Relaxed structures: CaBi2ZrO6

In CaBi2ZrO6, one Bi atom in 8 (site 2 of 2) was replaced by Cd or Sn. All runs used one cell of 40 atoms, in which the atoms and the lattice relaxed.

CaBi2ZrO6 (R3), relaxed in r2SCAN+D3(BJ):
{"group": "R3", "cell": {"a": 5.907, "c": 14.721}, "sites": [["Bi", "3a", 0, 0, 0.2847], ["Bi", "3a", 0, 0, 0.7821], ["Ca", "3a", 0, 0, 0.0017], ["O", "9b", 0.0811, 0.691, 0.0595], ["O", "9b", 0.082, 0.3477, 0.5552], ["Zr", "3a", 0, 0, 0.4974]]}

CaBi2ZrO6 (R3), relaxed in HISS:
{"group": "R3", "cell": {"a": 5.939, "c": 14.996}, "sites": [["Bi", "3a", 0, 0, 0.2106], ["Bi", "3a", 0, 0, 0.7074], ["Ca", "3a", 0, 0, 0.9984], ["O", "9b", 0.0177, 0.4349, 0.7817], ["O", "9b", 0.0376, 0.7613, 0.608], ["Zr", "3a", 0, 0, 0.5042]]}

Cd substituting for Bi (site 2 of 2) in CaBi2ZrO6 (R3), 1 in 8, spin-polarized, relaxed in r2SCAN:
{"group": "R3", "cell": {"a": 11.719, "c": 14.932}, "sites": [["Bi", "3a", 0, 0, 0.7819], ["Bi", "9b", 0.0057, 0.4992, 0.2839], ["Bi", "9b", 0.1655, 0.3348, 0.1158], ["Ca", "3a", 0, 0, 0.9995], ["Ca", "9b", 0.0088, 0.5067, 0.0003], ["Cd", "3a", 0, 0, 0.2777], ["O", "9b", 0.0022, 0.1402, 0.3996], ["O", "9b", 0.0025, 0.8146, 0.2222], ["O", "9b", 0.0084, 0.6362, 0.3944], ["O", "9b", 0.0105, 0.3061, 0.2211], ["O", "9b", 0.0255, 0.2078, 0.7248], ["O", "9b", 0.0389, 0.8765, 0.8865], ["O", "9b", 0.1713, 0.4726, 0.7257], ["O", "9b", 0.1728, 0.1385, 0.5583], ["Zr", "3a", 0, 0, 0.493], ["Zr", "9b", 0.1676, 0.3375, 0.8301]]}

Cd substituting for Bi (site 2 of 2) in CaBi2ZrO6 (R3), 1 in 8, spin-polarized, relaxed in PBEsol:
{"group": "R3", "cell": {"a": 11.65, "c": 14.88}, "sites": [["Bi", "3a", 0, 0, 0.7802], ["Bi", "9b", 0.0045, 0.5003, 0.2823], ["Bi", "9b", 0.1656, 0.3338, 0.1151], ["Ca", "3a", 0, 0, 0.9993], ["Ca", "9b", 0.0082, 0.5048, 0.9999], ["Cd", "3a", 0, 0, 0.2771], ["O", "9b", 0.0022, 0.1402, 0.3987], ["O", "9b", 0.0035, 0.8154, 0.222], ["O", "9b", 0.0078, 0.3071, 0.222], ["O", "9b", 0.0085, 0.6389, 0.3951], ["O", "9b", 0.0259, 0.2053, 0.7263], ["O", "9b", 0.0335, 0.8703, 0.8884], ["O", "9b", 0.1724, 0.4724, 0.7259], ["O", "9b", 0.173, 0.1386, 0.558], ["Zr", "3a", 0, 0, 0.492], ["Zr", "9b", 0.1679, 0.3366, 0.8301]]}

Cd substituting for Bi (site 2 of 2) in CaBi2ZrO6 (R3), 1 in 8, spin-polarized, relaxed in r2SCAN+D3(BJ):
{"group": "R3", "cell": {"a": 11.683, "c": 14.807}, "sites": [["Bi", "3a", 0, 0, 0.7806], ["Bi", "9b", 0.0053, 0.4994, 0.2822], ["Bi", "9b", 0.1655, 0.3343, 0.1149], ["Ca", "3a", 0, 0, 0.9999], ["Ca", "9b", 0.0082, 0.5061, 0.0007], ["Cd", "3a", 0, 0, 0.2771], ["O", "9b", 0.0029, 0.1406, 0.3997], ["O", "9b", 0.0033, 0.8152, 0.2222], ["O", "9b", 0.0081, 0.6366, 0.3944], ["O", "9b", 0.0101, 0.3063, 0.2217], ["O", "9b", 0.026, 0.2074, 0.725], ["O", "9b", 0.0374, 0.875, 0.8874], ["O", "9b", 0.1714, 0.4725, 0.7256], ["O", "9b", 0.173, 0.1389, 0.559], ["Zr", "3a", 0, 0, 0.4934], ["Zr", "9b", 0.1678, 0.3374, 0.8303]]}

Cd substituting for Bi (site 2 of 2) in CaBi2ZrO6 (R3), 1 in 8, spin-polarized, relaxed in HSE06:
{"group": "R3", "cell": {"a": 11.696, "c": 15.027}, "sites": [["Bi", "3a", 0, 0, 0.7846], ["Bi", "9b", 0.0063, 0.4987, 0.2865], ["Bi", "9b", 0.166, 0.3356, 0.1178], ["Ca", "3a", 0, 0, 0.9995], ["Ca", "9b", 0.0096, 0.5078, 0.0003], ["Cd", "3a", 0, 0, 0.2782], ["O", "9b", 0.001, 0.1398, 0.4001], ["O", "9b", 0.0012, 0.8135, 0.2218], ["O", "9b", 0.0085, 0.6347, 0.3943], ["O", "9b", 0.0121, 0.3063, 0.2198], ["O", "9b", 0.0249, 0.2092, 0.7239], ["O", "9b", 0.0428, 0.8803, 0.8848], ["O", "9b", 0.1701, 0.473, 0.7261], ["O", "9b", 0.1722, 0.139, 0.5575], ["Zr", "3a", 0, 0, 0.4926], ["Zr", "9b", 0.1669, 0.338, 0.829]]}

Cd substituting for Bi (site 2 of 2) in CaBi2ZrO6 (R3), 1 in 8, spin-polarized, relaxed in HISS:
{"group": "R3", "cell": {"a": 11.677, "c": 14.93}, "sites": [["Bi", "3a", 0, 0, 0.7859], ["Bi", "9b", 0.0065, 0.4979, 0.2868], ["Bi", "9b", 0.1656, 0.3364, 0.1185], ["Ca", "3a", 0, 0, 0.0002], ["Ca", "9b", 0.0097, 0.509, 0.0009], ["Cd", "3a", 0, 0, 0.2783], ["O", "9b", 0.0011, 0.814, 0.2218], ["O", "9b", 0.0012, 0.14, 0.4008], ["O", "9b", 0.0087, 0.6326, 0.3939], ["O", "9b", 0.0145, 0.3062, 0.2189], ["O", "9b", 0.025, 0.2112, 0.7229], ["O", "9b", 0.0458, 0.8842, 0.8841], ["O", "9b", 0.1693, 0.4726, 0.7258], ["O", "9b", 0.1729, 0.1393, 0.5576], ["Zr", "3a", 0, 0, 0.4933], ["Zr", "9b", 0.1668, 0.3386, 0.8288]]}

Sn substituting for Bi (site 2 of 2) in CaBi2ZrO6 (R3), 1 in 8, spin-polarized, relaxed in r2SCAN:
{"group": "R3", "cell": {"a": 11.812, "c": 14.781}, "sites": [["Bi", "3a", 0, 0, 0.7844], ["Bi", "9b", 0.0004, 0.4983, 0.2856], ["Bi", "9b", 0.1659, 0.8319, 0.1145], ["Ca", "3a", 0, 0, 0.0037], ["Ca", "9b", 0.0025, 0.5007, 0.0008], ["O", "9b", 0.0055, 0.8084, 0.2233], ["O", "9b", 0.0062, 0.1343, 0.3892], ["O", "9b", 0.0068, 0.3046, 0.2217], ["O", "9b", 0.0129, 0.6408, 0.3958], ["O", "9b", 0.0281, 0.2072, 0.7259], ["O", "9b", 0.0368, 0.876, 0.8895], ["O", "9b", 0.1745, 0.1326, 0.5531], ["O", "9b", 0.1781, 0.47, 0.7256], ["Sn", "3a", 0, 0, 0.2881], ["Zr", "3a", 0, 0, 0.495], ["Zr", "9b", 0.1668, 0.3349, 0.8314]]}

Sn substituting for Bi (site 2 of 2) in CaBi2ZrO6 (R3), 1 in 8, spin-polarized, relaxed in PBEsol:
{"group": "R3", "cell": {"a": 11.724, "c": 14.746}, "sites": [["Bi", "3a", 0, 0, 0.782], ["Bi", "9b", 0.0005, 0.4993, 0.2831], ["Bi", "9b", 0.1668, 0.8329, 0.1129], ["Ca", "3a", 0, 0, 0.0027], ["Ca", "9b", 0.0024, 0.5004, 0.0001], ["O", "9b", 0.0042, 0.8123, 0.2238], ["O", "9b", 0.0055, 0.3064, 0.2225], ["O", "9b", 0.0058, 0.1356, 0.3908], ["O", "9b", 0.0117, 0.6415, 0.3961], ["O", "9b", 0.0272, 0.2045, 0.7271], ["O", "9b", 0.0325, 0.8702, 0.8907], ["O", "9b", 0.1737, 0.135, 0.5546], ["O", "9b", 0.1765, 0.4704, 0.7259], ["Sn", "3a", 0, 0, 0.2857], ["Zr", "3a", 0, 0, 0.4951], ["Zr", "9b", 0.1672, 0.3347, 0.8308]]}

Sn substituting for Bi (site 2 of 2) in CaBi2ZrO6 (R3), 1 in 8, spin-polarized, relaxed in r2SCAN+D3(BJ):
{"group": "R3", "cell": {"a": 11.769, "c": 14.636}, "sites": [["Bi", "3a", 0, 0, 0.7829], ["Bi", "9b", 0.0001, 0.4986, 0.2835], ["Bi", "9b", 0.1663, 0.8319, 0.1128], ["Ca", "3a", 0, 0, 0.0047], ["Ca", "9b", 0.0023, 0.5001, 0.0011], ["O", "9b", 0.0054, 0.8105, 0.2242], ["O", "9b", 0.0054, 0.1341, 0.389], ["O", "9b", 0.0062, 0.3059, 0.2225], ["O", "9b", 0.0126, 0.6417, 0.3962], ["O", "9b", 0.0284, 0.206, 0.7263], ["O", "9b", 0.0348, 0.8737, 0.891], ["O", "9b", 0.1749, 0.1332, 0.5536], ["O", "9b", 0.1776, 0.4693, 0.7254], ["Sn", "3a", 0, 0, 0.2855], ["Zr", "3a", 0, 0, 0.495], ["Zr", "9b", 0.1672, 0.3348, 0.8318]]}

Sn substituting for Bi (site 2 of 2) in CaBi2ZrO6 (R3), 1 in 8, spin-polarized, relaxed in HSE06:
{"group": "R3", "cell": {"a": 11.816, "c": 14.938}, "sites": [["Bi", "3a", 0, 0, 0.7876], ["Bi", "9b", 0.0006, 0.5006, 0.7852], ["Bi", "9b", 0.0013, 0.4991, 0.2898], ["Ca", "3a", 0, 0, 0.0027], ["Ca", "9b", 0.0028, 0.5018, 0.0008], ["O", "9b", 0.006, 0.8044, 0.2209], ["O", "9b", 0.0091, 0.1351, 0.3898], ["O", "9b", 0.0091, 0.3014, 0.2191], ["O", "9b", 0.0147, 0.6382, 0.3943], ["O", "9b", 0.0271, 0.2098, 0.7255], ["O", "9b", 0.0407, 0.8802, 0.8871], ["O", "9b", 0.174, 0.1311, 0.5522], ["O", "9b", 0.1793, 0.471, 0.7256], ["Sn", "3a", 0, 0, 0.2933], ["Zr", "3a", 0, 0, 0.4951], ["Zr", "9b", 0.1663, 0.335, 0.8303]]}

Sn substituting for Bi (site 2 of 2) in CaBi2ZrO6 (R3), 1 in 8, spin-polarized, relaxed in HISS:
{"group": "R3", "cell": {"a": 11.827, "c": 14.869}, "sites": [["Bi", "3a", 0, 0, 0.7895], ["Bi", "9b", 0.0012, 0.5006, 0.7873], ["Bi", "9b", 0.0013, 0.4991, 0.291], ["Ca", "3a", 0, 0, 0.0035], ["Ca", "9b", 0.0025, 0.5017, 0.0016], ["O", "9b", 0.0078, 0.802, 0.2195], ["O", "9b", 0.0101, 0.2987, 0.2183], ["O", "9b", 0.0119, 0.135, 0.3895], ["O", "9b", 0.0171, 0.6376, 0.3936], ["O", "9b", 0.0277, 0.2125, 0.7251], ["O", "9b", 0.0426, 0.8834, 0.8864], ["O", "9b", 0.1755, 0.1287, 0.5513], ["O", "9b", 0.1815, 0.4704, 0.7252], ["Sn", "3a", 0, 0, 0.2957], ["Zr", "3a", 0, 0, 0.4952], ["Zr", "9b", 0.1664, 0.3349, 0.8301]]}
